Relaxed structures: RbSb

In RbSb, one Sb atom in 16 (7-fold site) was replaced by Sn, Pb or Bi. All runs used one cell of 32 atoms, in which the atoms and the lattice relaxed.

RbSb (P212121), relaxed in vdW-DF3-opt1 (Quantum ESPRESSO):
{"group": "P2_12_12_1", "cell": {"a": 7.157, "b": 7.185, "c": 12.689}, "sites": [["Rb", "4a", 0.09, 0.5997, 0.4174], ["Rb", "4a", 0.1754, 0.8428, 0.787], ["Sb", "4a", 0.0893, 0.0509, 0.5351], ["Sb", "4a", 0.1766, 0.6648, 0.123]]}

Sn substituting for Sb (7-fold site) in RbSb (P212121), 1 in 16, spin-polarized, relaxed in HSE06 (our DFT code):
32
Lattice="-7.2483 7.4816 -0.0309 -7.2522 -7.4854 0.016 7.2634 -0.0397 12.9735" pbc="T T T"
Sb -4.273 3.35 0.404
Sb -4.271 -4.147 0.49
Rb -7.969 -2.938 1.02
Rb -7.972 4.537 0.997
Sn -6.011 -6.203 1.548
Sb -6.021 1.36 1.471
Rb -2.47 1.11 2.737
Rb -9.608 1.183 2.749
Rb -4.851 4.837 3.745
Rb -4.822 -2.651 3.786
Sb -8.463 -2.488 4.957
Sb -1.217 -2.489 4.988
Rb -6.541 0.711 5.437
Rb 0.699 0.701 5.467
Sb -10.19 -0.479 6.02
Sb -2.942 -0.475 6.046
Sb -6.575 -3.36 6.933
Sb -6.563 4.12 6.92
Rb -2.922 -4.547 7.542
Rb -2.914 2.946 7.523
Sb -4.853 -1.349 7.997
Sb 2.415 -1.349 8.003
Rb -1.202 -1.176 9.204
Rb -1.217 6.327 9.202
Rb 1.232 2.57 10.227
Rb -6.023 2.602 10.277
Sb -2.391 -5.05 11.409
Sb -2.392 2.414 11.419
Rb -4.305 -0.805 11.824
Rb 2.968 -0.79 11.932
Sb -0.673 0.418 12.508
Sb 6.546 0.416 12.556

Sn substituting for Sb (7-fold site) in RbSb (P212121), 1 in 16, spin-polarized, relaxed in PBEsol (our DFT code):
32
Lattice="-7.1989 7.2933 -0.0402 -7.1972 -7.2916 0.0293 7.2077 -0.0615 12.77" pbc="T T T"
Sb -4.217 3.29 0.399
Sb -4.212 -4.038 0.498
Rb -7.875 -2.886 1.009
Rb -7.89 4.419 0.984
Sb -5.955 1.303 1.489
Sn -5.954 -6.058 1.59
Rb -9.528 1.133 2.708
Rb -2.418 1.103 2.713
Rb -4.818 -2.605 3.725
Rb -4.849 4.717 3.671
Sb -8.428 -2.469 4.845
Sb -1.232 -2.475 4.872
Rb -6.52 0.676 5.335
Rb 0.663 0.668 5.371
Sb -10.137 -0.451 5.922
Sb -2.942 -0.452 5.936
Sb -6.55 -3.299 6.848
Sb -6.538 3.983 6.82
Rb -2.933 -4.428 7.434
Rb -2.925 2.87 7.408
Sb -4.843 -1.28 7.917
Sb 2.37 -1.285 7.925
Rb -1.231 -1.163 9.068
Rb -1.234 6.164 9.057
Rb 1.246 2.475 10.048
Rb -5.959 2.512 10.101
Sb -2.358 -4.914 11.188
Sb -2.345 2.359 11.184
Rb -4.255 -0.775 11.67
Rb 2.974 -0.789 11.747
Sb -0.647 0.362 12.301
Sb 6.524 0.372 12.363

Sn substituting for Sb (7-fold site) in RbSb (P212121), 1 in 16, spin-polarized, relaxed in r2SCAN (our DFT code):
32
Lattice="-7.2611 7.4141 -0.0428 -7.2581 -7.4111 0.0264 7.2741 -0.062 12.9539" pbc="T T T"
Sb -4.258 3.334 0.391
Sb -4.253 -4.09 0.483
Rb -7.944 -2.915 1.028
Rb -7.955 4.506 0.998
Sb -6.001 1.339 1.493
Sn -5.987 -6.146 1.571
Rb -2.438 1.138 2.769
Rb -9.601 1.201 2.77
Rb -4.889 4.795 3.709
Rb -4.86 -2.615 3.756
Sb -8.503 -2.501 4.928
Sb -1.247 -2.506 4.959
Rb -6.574 0.69 5.408
Rb 0.675 0.676 5.446
Sb -10.218 -0.477 6.013
Sb -2.961 -0.475 6.039
Sb -6.6 -3.349 6.924
Sb -6.592 4.058 6.899
Rb -2.954 -4.517 7.544
Rb -2.945 2.904 7.52
Sb -4.887 -1.325 8.009
Sb 2.39 -1.33 8.016
Rb -1.237 -1.204 9.221
Rb -1.247 6.24 9.204
Rb -6 2.538 10.222
Rb 1.261 2.505 10.177
Sb -2.365 -5 11.368
Sb -2.359 2.394 11.371
Rb -4.284 -0.8 11.819
Rb 2.995 -0.794 11.904
Sb -0.654 0.388 12.495
Sb 6.574 0.394 12.548

Pb substituting for Sb (7-fold site) in RbSb (P212121), 1 in 16, spin-polarized, relaxed in HSE06 (our DFT code):
32
Lattice="-7.2527 7.4757 -0.0225 -7.2822 -7.5051 0.0031 7.2845 -0.008 12.9826" pbc="T T T"
Sb -4.287 3.353 0.407
Sb -4.26 -4.145 0.485
Rb -7.995 -2.963 1.004
Rb -7.979 4.53 0.984
Sb -6.032 1.352 1.465
Pb -6.039 -6.255 1.603
Rb -2.506 1.072 2.706
Rb -9.585 1.177 2.748
Rb -4.826 -2.629 3.773
Rb -4.839 4.801 3.77
Sb -8.48 -2.485 4.948
Sb -1.213 -2.472 4.989
Rb -6.558 0.713 5.45
Rb 0.68 0.714 5.524
Sb -10.228 -0.489 6.008
Sb -2.948 -0.465 6.051
Sb -6.587 -3.355 6.92
Sb -6.569 4.124 6.934
Rb -2.931 -4.543 7.533
Rb -2.905 2.958 7.534
Sb -4.863 -1.35 7.993
Sb 2.421 -1.342 8.005
Rb -1.21 -1.177 9.217
Rb -1.209 6.343 9.199
Rb 1.238 2.604 10.243
Rb -6.03 2.621 10.305
Sb -2.415 -5.033 11.404
Sb -2.385 2.427 11.428
Rb -4.32 -0.785 11.817
Rb 2.974 -0.766 11.923
Sb -0.66 0.432 12.511
Sb 6.539 0.434 12.528

Pb substituting for Sb (7-fold site) in RbSb (P212121), 1 in 16, spin-polarized, relaxed in PBEsol (our DFT code):
32
Lattice="-7.1988 7.2873 -0.0326 -7.2273 -7.3153 0.0158 7.2279 -0.0283 12.779" pbc="T T T"
Sb -4.231 3.29 0.401
Sb -4.209 -4.032 0.494
Rb -7.903 -2.914 0.998
Rb -7.893 4.411 0.974
Sb -5.963 1.289 1.482
Pb -5.975 -6.122 1.636
Rb -9.507 1.129 2.704
Rb -2.453 1.065 2.686
Rb -4.82 -2.578 3.714
Rb -4.833 4.683 3.695
Sb -8.441 -2.47 4.837
Sb -1.226 -2.459 4.874
Rb -6.534 0.678 5.345
Rb 0.646 0.681 5.422
Sb -10.171 -0.463 5.906
Sb -2.946 -0.442 5.943
Sb -6.556 -3.297 6.836
Sb -6.537 3.987 6.834
Rb -2.941 -4.427 7.422
Rb -2.91 2.883 7.419
Sb -4.849 -1.282 7.914
Sb 2.378 -1.277 7.925
Rb -1.221 6.186 9.049
Rb -1.234 -1.164 9.079
Rb -5.963 2.528 10.127
Rb 1.251 2.506 10.062
Sb -2.38 -4.898 11.184
Sb -2.342 2.371 11.2
Rb -4.264 -0.766 11.659
Rb 2.98 -0.764 11.735
Sb -0.635 0.374 12.304
Sb 6.515 0.392 12.337

Pb substituting for Sb (7-fold site) in RbSb (P212121), 1 in 16, spin-polarized, relaxed in r2SCAN (our DFT code):
32
Lattice="-7.263 7.4088 -0.0337 -7.2872 -7.4328 0.0121 7.2942 -0.0281 12.9588" pbc="T T T"
Sb -4.27 3.336 0.394
Sb -4.243 -4.085 0.476
Rb -7.968 -2.946 1.012
Rb -7.959 4.499 0.987
Sb -6.009 1.33 1.489
Pb -6.01 -6.202 1.629
Rb -2.468 1.101 2.738
Rb -9.581 1.2 2.769
Rb -4.864 -2.585 3.739
Rb -4.876 4.761 3.732
Sb -8.517 -2.499 4.916
Sb -1.244 -2.488 4.956
Rb -6.589 0.691 5.418
Rb 0.657 0.689 5.495
Sb -10.255 -0.488 5.997
Sb -2.967 -0.465 6.043
Sb -6.608 -3.345 6.906
Sb -6.597 4.062 6.91
Rb -2.963 -4.514 7.53
Rb -2.933 2.918 7.526
Sb -4.895 -1.327 8.004
Sb 2.395 -1.324 8.014
Rb -1.244 -1.204 9.231
Rb -1.238 6.258 9.197
Rb 1.266 2.541 10.191
Rb -6.004 2.559 10.245
Sb -2.386 -4.985 11.359
Sb -2.352 2.408 11.379
Rb -4.299 -0.778 11.812
Rb 2.999 -0.766 11.889
Sb -0.643 0.402 12.497
Sb 6.569 0.413 12.515

Bi substituting for Sb (7-fold site) in RbSb (P212121), 1 in 16, relaxed in HSE06 (our DFT code):
32
Lattice="-7.2642 7.4733 0.0134 -7.274 -7.483 -0.0144 7.2699 0.0292 12.9651" pbc="T T T"
Sb -4.268 -4.156 0.444
Sb -4.309 3.317 0.45
Rb -7.98 -2.987 1.043
Rb -7.957 4.502 1.046
Sb -6.032 1.302 1.505
Bi -6.036 -6.225 1.557
Rb -9.623 1.128 2.73
Rb -2.45 1.098 2.705
Rb -4.855 -2.603 3.754
Rb -4.849 4.867 3.772
Sb -8.506 -2.414 4.962
Sb -1.228 -2.416 4.964
Rb -6.563 0.766 5.44
Rb 0.676 0.772 5.492
Sb -10.246 -0.419 6.032
Sb -2.965 -0.419 6.038
Sb -6.601 -3.295 6.918
Sb -6.595 4.172 6.939
Rb -2.935 -4.485 7.52
Rb -2.93 2.993 7.538
Sb -4.868 -1.299 7.993
Sb 2.4 -1.3 7.997
Rb -1.225 -1.125 9.207
Rb -1.224 6.363 9.203
Rb 1.225 2.648 10.249
Rb -6.04 2.644 10.272
Sb -2.417 -5.006 11.431
Sb -2.389 2.459 11.45
Rb -4.331 -0.738 11.885
Rb 2.931 -0.73 11.897
Sb -0.662 0.449 12.509
Sb 6.56 0.446 12.484

Bi substituting for Sb (7-fold site) in RbSb (P212121), 1 in 16, relaxed in PBEsol (our DFT code):
32
Lattice="-7.2135 7.2881 0.0127 -7.2218 -7.2962 -0.0138 7.2186 0.0271 12.7668" pbc="T T T"
Sb -4.227 -4.029 0.451
Sb -4.268 3.258 0.455
Rb -7.898 -2.918 1.035
Rb -7.877 4.384 1.039
Sb -5.973 1.233 1.521
Bi -5.975 -6.107 1.576
Rb -9.536 1.111 2.693
Rb -2.408 1.082 2.671
Rb -4.842 -2.529 3.691
Rb -4.837 4.75 3.709
Sb -8.462 -2.393 4.846
Sb -1.235 -2.394 4.849
Rb -6.541 0.74 5.348
Rb 0.646 0.745 5.401
Sb -10.186 -0.386 5.923
Sb -2.956 -0.386 5.932
Sb -6.566 -3.234 6.827
Sb -6.561 4.045 6.847
Rb -2.939 -4.367 7.41
Rb -2.933 2.924 7.43
Sb -4.849 -1.229 7.911
Sb 2.368 -1.232 7.914
Rb -1.238 -1.106 9.071
Rb -1.238 6.199 9.065
Rb -5.976 2.571 10.107
Rb 1.238 2.572 10.086
Sb -2.381 -4.844 11.218
Sb -2.355 2.435 11.236
Rb -4.276 -0.712 11.698
Rb 2.934 -0.703 11.708
Sb -0.647 0.415 12.304
Sb 6.527 0.413 12.281

Bi substituting for Sb (7-fold site) in RbSb (P212121), 1 in 16, relaxed in r2SCAN (our DFT code):
32
Lattice="-7.2735 7.4043 0.0126 -7.2843 -7.415 -0.0146 7.2806 0.029 12.9412" pbc="T T T"
Sb -4.256 -4.105 0.437
Sb -4.295 3.296 0.443
Rb -7.963 -2.963 1.049
Rb -7.94 4.458 1.055
Sb -6.01 1.27 1.527
Bi -6.013 -6.186 1.581
Rb -2.419 1.112 2.729
Rb -9.61 1.142 2.752
Rb -4.892 -2.55 3.716
Rb -4.884 4.837 3.739
Sb -8.546 -2.413 4.927
Sb -1.259 -2.413 4.93
Rb -6.6 0.757 5.42
Rb 0.651 0.763 5.47
Sb -10.279 -0.407 6.022
Sb -2.988 -0.404 6.032
Sb -6.628 -3.275 6.9
Sb 0.651 -3.281 6.909
Rb -2.967 -4.442 7.513
Rb -2.958 2.966 7.533
Sb -4.904 -1.268 8.004
Sb 2.375 -1.27 8.007
Rb -1.257 -1.139 9.218
Rb -1.256 6.281 9.212
Rb -6.016 2.594 10.222
Rb 1.258 2.599 10.202
Sb -2.389 -4.943 11.384
Sb -2.361 2.456 11.404
Rb -4.31 -0.729 11.857
Rb 2.961 -0.719 11.865
Sb -0.645 0.435 12.491
Sb 6.59 0.432 12.466

Bi substituting for Sb (7-fold site) in RbSb (P212121), 1 in 16, relaxed in vdW-DF3-opt1 (Quantum ESPRESSO):
32
Lattice="-7.1741 7.1954 0.0102 -7.1771 -7.1982 -0.0123 7.1774 0.0209 12.6962" pbc="T T T"
Sb -4.195 -3.946 0.437
Sb -4.235 3.24 0.441
Rb -7.825 -2.879 1.031
Rb -7.809 4.328 1.04
Bi -5.906 -6.047 1.607
Sb -5.909 1.193 1.553
Rb -2.362 1.126 2.697
Rb -9.461 1.157 2.717
Rb -4.841 -2.441 3.629
Rb -4.835 4.717 3.657
Sb -8.44 -2.395 4.777
Sb -1.258 -2.396 4.782
Rb -6.527 0.721 5.311
Rb 0.625 0.722 5.361
Sb -10.132 -0.365 5.898
Sb -2.944 -0.363 5.908
Sb -6.532 -3.216 6.777
Sb -6.535 3.968 6.8
Rb -2.945 -4.309 7.374
Rb -2.938 2.887 7.393
Sb -4.851 -1.186 7.906
Sb 2.325 -1.196 7.911
Rb -1.257 -1.143 9.06
Rb -1.259 6.061 9.053
Rb -5.912 2.485 10.011
Rb 1.258 2.486 9.991
Sb -2.333 -4.753 11.115
Sb -2.311 2.437 11.132
Rb -4.23 -0.694 11.63
Rb 2.935 -0.687 11.636
Sb -0.64 0.391 12.247
Sb 6.498 0.385 12.224
